Relaxed structures: PdNiTe

Films of PdNiTe with (010) faces were cut to different thicknesses. Each has the bulk's composition, and bare surfaces. The in-plane lattice was held at the bulk's, and all atoms relaxed.

PdNiTe (Pnma), relaxed in r2SCAN:
{"group": "Pnma", "cell": {"a": 8.37, "b": 3.796, "c": 6.279}, "sites": [["Ni", "4c", 0.1058, 0.25, 0.0107], ["Pd", "4c", 0.0858, 0.75, 0.3461], ["Te", "4c", 0.1558, 0.75, 0.7613]]}

PdNiTe (Pnma), relaxed in PBEsol:
{"group": "Pnma", "cell": {"a": 8.312, "b": 3.742, "c": 6.243}, "sites": [["Ni", "4c", 0.1044, 0.25, 0.0123], ["Pd", "4c", 0.0856, 0.75, 0.348], ["Te", "4c", 0.1581, 0.75, 0.7611]]}

PdNiTe (Pnma), relaxed in r2SCAN+rVV10:
{"group": "Pnma", "cell": {"a": 8.337, "b": 3.771, "c": 6.255}, "sites": [["Ni", "4c", 0.1056, 0.25, 0.0115], ["Pd", "4c", 0.0854, 0.75, 0.3467], ["Te", "4c", 0.1567, 0.75, 0.7616]]}

The (010) surface of PdNiTe (Pnma), 3.7 Å film, relaxed in r2SCAN:
12
Lattice="6.2789 0 0 0 8.3706 0 0 0 14.8706" pbc="T T F"
Te 3.927 1.582 5.963
Te 5.491 5.768 5.963
Ni 5.933 1.093 7.338
Pd 5.171 3.501 7.255
Ni 3.486 5.279 7.338
Pd 4.248 7.687 7.255
Ni 2.793 3.092 7.533
Ni 0.346 7.277 7.533
Pd 2.031 0.684 7.616
Pd 1.108 4.869 7.616
Te 0.788 2.603 8.908
Te 2.351 6.788 8.908

The (010) surface of PdNiTe (Pnma), 3.7 Å film, relaxed in PBEsol:
12
Lattice="6.2426 0 0 0 8.3124 0 0 0 14.8706" pbc="T T F"
Te 3.891 1.573 5.97
Te 5.473 5.73 5.97
Pd 5.142 3.479 7.247
Pd 4.222 7.635 7.247
Ni 5.902 1.092 7.315
Ni 3.462 5.248 7.315
Pd 2.02 0.677 7.623
Ni 2.78 3.064 7.555
Pd 1.101 4.833 7.623
Ni 0.341 7.221 7.555
Te 0.769 2.583 8.901
Te 2.352 6.739 8.901

The (010) surface of PdNiTe (Pnma), 3.7 Å film, relaxed in r2SCAN+rVV10:
12
Lattice="6.2551 0 0 0 8.337 0 0 0 14.8706" pbc="T T F"
Te 3.906 1.578 5.955
Te 5.477 5.746 5.955
Ni 5.91 1.091 7.332
Pd 5.152 3.488 7.25
Ni 3.472 5.26 7.332
Pd 4.23 7.656 7.25
Ni 2.783 3.077 7.539
Ni 0.345 7.246 7.539
Pd 2.025 0.681 7.62
Pd 1.103 4.849 7.62
Te 0.778 2.591 8.916
Te 2.349 6.759 8.916

The (010) surface of PdNiTe (Pnma), 5.6 Å film, relaxed in r2SCAN:
18
Lattice="6.2789 0 0 0 8.3706 0 0 0 16.7413" pbc="T T F"
Te 4.655 1.177 6.314
Te 4.763 5.362 6.314
Ni 3.344 3.264 6.695
Ni 6.074 7.449 6.695
Pd 2.051 0.784 6.809
Pd 1.089 4.969 6.809
Ni 6.121 1.023 8.371
Te 1.593 2.889 8.371
Pd 5.323 3.547 8.371
Ni 3.298 5.208 8.371
Te 1.546 7.074 8.371
Pd 4.095 7.732 8.371
Pd 2.051 0.784 9.933
Pd 1.089 4.969 9.933
Ni 3.344 3.264 10.046
Ni 6.074 7.449 10.046
Te 4.655 1.177 10.427
Te 4.763 5.362 10.427

The (010) surface of PdNiTe (Pnma), 5.6 Å film, relaxed in PBEsol:
18
Lattice="6.2426 0 0 0 8.3124 0 0 0 16.7413" pbc="T T F"
Te 4.637 1.182 6.355
Te 4.727 5.338 6.355
Ni 3.307 3.253 6.684
Ni 6.057 7.409 6.684
Pd 2.068 0.778 6.833
Pd 1.054 4.934 6.833
Ni 6.107 0.998 8.371
Te 1.579 2.868 8.371
Pd 5.277 3.49 8.371
Ni 3.257 5.154 8.371
Te 1.543 7.024 8.371
Pd 4.087 7.647 8.371
Pd 2.068 0.778 9.908
Pd 1.054 4.934 9.908
Ni 3.307 3.253 10.057
Ni 6.057 7.409 10.057
Te 4.637 1.182 10.386
Te 4.727 5.338 10.386

The (010) surface of PdNiTe (Pnma), 5.6 Å film, relaxed in r2SCAN+rVV10:
18
Lattice="6.2551 0 0 0 8.337 0 0 0 16.7413" pbc="T T F"
Te 4.647 1.18 6.322
Te 4.735 5.348 6.322
Ni 3.322 3.254 6.688
Ni 6.06 7.422 6.688
Pd 2.05 0.778 6.81
Pd 1.078 4.946 6.81
Ni 6.107 1.012 8.371
Te 1.588 2.876 8.371
Pd 5.296 3.524 8.371
Ni 3.276 5.18 8.371
Te 1.539 7.044 8.371
Pd 4.086 7.692 8.371
Pd 2.05 0.778 9.931
Pd 1.078 4.946 9.931
Ni 3.322 3.254 10.053
Ni 6.06 7.422 10.053
Te 4.647 1.18 10.42
Te 4.735 5.348 10.42

The (010) surface of PdNiTe (Pnma), 7.5 Å film, relaxed in r2SCAN:
24
Lattice="6.2789 0 0 0 8.3706 0 0 0 18.6119" pbc="T T F"
Te 4.926 1.139 6.098
Te 4.492 5.324 6.098
Ni 3.605 3.106 6.724
Ni 5.813 7.292 6.724
Pd 2.485 0.7 6.969
Pd 0.654 4.885 6.969
Ni 6.27 0.897 8.235
Ni 3.148 5.082 8.235
Te 1.695 2.857 8.291
Te 1.445 7.042 8.291
Pd 5.267 3.41 8.645
Pd 4.151 7.595 8.645
Pd 2.128 0.776 9.966
Pd 1.012 4.961 9.966
Te 4.834 1.328 10.321
Te 4.584 5.514 10.321
Ni 3.13 3.288 10.377
Ni 0.009 7.474 10.377
Pd 5.625 3.485 11.643
Pd 3.794 7.671 11.643
Ni 0.466 1.079 11.888
Ni 2.674 5.264 11.888
Te 1.787 3.046 12.514
Te 1.353 7.232 12.514

The (010) surface of PdNiTe (Pnma), 7.5 Å film, relaxed in PBEsol:
24
Lattice="6.2426 0 0 0 8.3124 0 0 0 18.6119" pbc="T T F"
Te 4.765 1.055 6.245
Te 4.599 5.211 6.245
Ni 3.446 3.075 6.735
Ni 5.918 7.231 6.735
Pd 2.282 0.678 6.94
Pd 0.84 4.834 6.94
Ni 6.204 0.872 8.295
Te 1.622 2.791 8.347
Ni 3.16 5.029 8.295
Te 1.5 6.947 8.347
Pd 5.252 3.418 8.564
Pd 4.112 7.574 8.564
Pd 2.131 0.738 10.048
Pd 0.991 4.894 10.048
Te 4.743 1.366 10.264
Ni 3.083 3.284 10.317
Te 4.621 5.522 10.264
Ni 0.038 7.44 10.317
Pd 5.403 3.479 11.672
Pd 3.961 7.635 11.672
Ni 0.325 1.082 11.877
Ni 2.796 5.238 11.877
Te 1.643 3.102 12.367
Te 1.478 7.258 12.367

The (010) surface of PdNiTe (Pnma), 7.5 Å film, relaxed in r2SCAN+rVV10:
24
Lattice="6.2551 0 0 0 8.337 0 0 0 18.6119" pbc="T T F"
Te 4.886 1.127 6.128
Te 4.497 5.295 6.128
Ni 3.553 3.094 6.728
Ni 5.83 7.262 6.728
Pd 2.432 0.691 6.959
Pd 0.695 4.859 6.959
Ni 6.242 0.892 8.251
Te 1.674 2.833 8.31
Ni 3.14 5.061 8.251
Te 1.453 7.001 8.31
Pd 5.248 3.409 8.626
Pd 4.135 7.577 8.626
Pd 2.12 0.76 9.986
Pd 1.007 4.928 9.986
Te 4.802 1.336 10.302
Te 4.581 5.504 10.302
Ni 3.115 3.276 10.361
Ni 0.013 7.445 10.361
Pd 5.56 3.478 11.653
Pd 3.823 7.646 11.653
Ni 0.425 1.075 11.884
Ni 2.702 5.243 11.884
Te 1.758 3.041 12.483
Te 1.369 7.21 12.483

The (010) surface of PdNiTe (Pnma), 9.4 Å film, relaxed in r2SCAN:
30
Lattice="6.2789 0 0 0 8.3706 0 0 0 20.4825" pbc="T T F"
Te 5.012 1.181 6.051
Te 4.407 5.367 6.051
Ni 3.807 3.138 6.84
Ni 5.611 7.323 6.84
Pd 2.559 0.769 6.958
Pd 0.58 4.954 6.958
Ni 0.055 0.939 8.226
Te 1.729 2.912 8.223
Ni 3.084 5.125 8.226
Te 1.411 7.097 8.223
Pd 5.423 3.482 8.754
Pd 3.996 7.667 8.754
Pd 2.054 0.872 10.241
Te 4.809 1.363 10.241
Ni 3.135 3.385 10.241
Pd 1.086 5.057 10.241
Te 4.609 5.549 10.241
Ni 0.004 7.57 10.241
Pd 5.423 3.482 11.728
Pd 3.996 7.667 11.728
Ni 0.055 0.939 12.257
Te 1.729 2.912 12.259
Ni 3.084 5.125 12.257
Te 1.411 7.097 12.259
Pd 2.559 0.769 13.524
Pd 0.58 4.954 13.524
Ni 3.807 3.138 13.643
Ni 5.611 7.323 13.643
Te 5.012 1.181 14.432
Te 4.407 5.367 14.432

The (010) surface of PdNiTe (Pnma), 9.4 Å film, relaxed in PBEsol:
30
Lattice="6.2426 0 0 0 8.3124 0 0 0 20.4825" pbc="T T F"
Te 4.826 1.131 6.224
Te 4.538 5.287 6.224
Ni 3.575 3.123 6.833
Ni 5.789 7.28 6.833
Pd 2.345 0.763 6.947
Pd 0.777 4.919 6.947
Ni 6.241 0.932 8.307
Te 1.64 2.87 8.32
Ni 3.123 5.088 8.307
Te 1.481 7.026 8.32
Pd 5.336 3.51 8.669
Pd 4.028 7.666 8.669
Pd 2.076 0.822 10.241
Te 4.74 1.413 10.241
Ni 3.128 3.36 10.241
Pd 1.046 4.978 10.241
Te 4.624 5.57 10.241
Ni 6.236 7.516 10.241
Pd 5.336 3.51 11.813
Pd 4.028 7.666 11.813
Ni 6.241 0.932 12.176
Te 1.64 2.87 12.163
Ni 3.123 5.088 12.176
Te 1.481 7.026 12.163
Pd 2.345 0.763 13.536
Pd 0.777 4.919 13.536
Ni 3.575 3.123 13.649
Ni 5.789 7.28 13.649
Te 4.826 1.131 14.259
Te 4.538 5.287 14.259

The (010) surface of PdNiTe (Pnma), 9.4 Å film, relaxed in r2SCAN+rVV10:
30
Lattice="6.2551 0 0 0 8.337 0 0 0 20.4825" pbc="T T F"
Te 4.986 1.179 6.076
Te 4.397 5.348 6.076
Ni 3.764 3.125 6.848
Ni 5.618 7.294 6.848
Pd 2.526 0.763 6.959
Pd 0.602 4.931 6.959
Ni 0.049 0.935 8.246
Te 1.711 2.894 8.244
Ni 3.078 5.103 8.246
Te 1.416 7.062 8.244
Pd 5.393 3.478 8.747
Pd 3.989 7.647 8.747
Pd 2.05 0.857 10.241
Te 4.784 1.368 10.241
Ni 3.128 3.367 10.241
Pd 1.078 5.025 10.241
Te 4.599 5.537 10.241
Ni 0 7.536 10.241
Pd 5.393 3.478 11.736
Pd 3.989 7.647 11.736
Ni 0.049 0.935 12.237
Te 1.711 2.894 12.239
Ni 3.078 5.103 12.237
Te 1.416 7.062 12.239
Pd 2.526 0.763 13.524
Pd 0.602 4.931 13.524
Ni 3.764 3.125 13.634
Ni 5.618 7.294 13.634
Te 4.986 1.179 14.406
Te 4.397 5.348 14.406
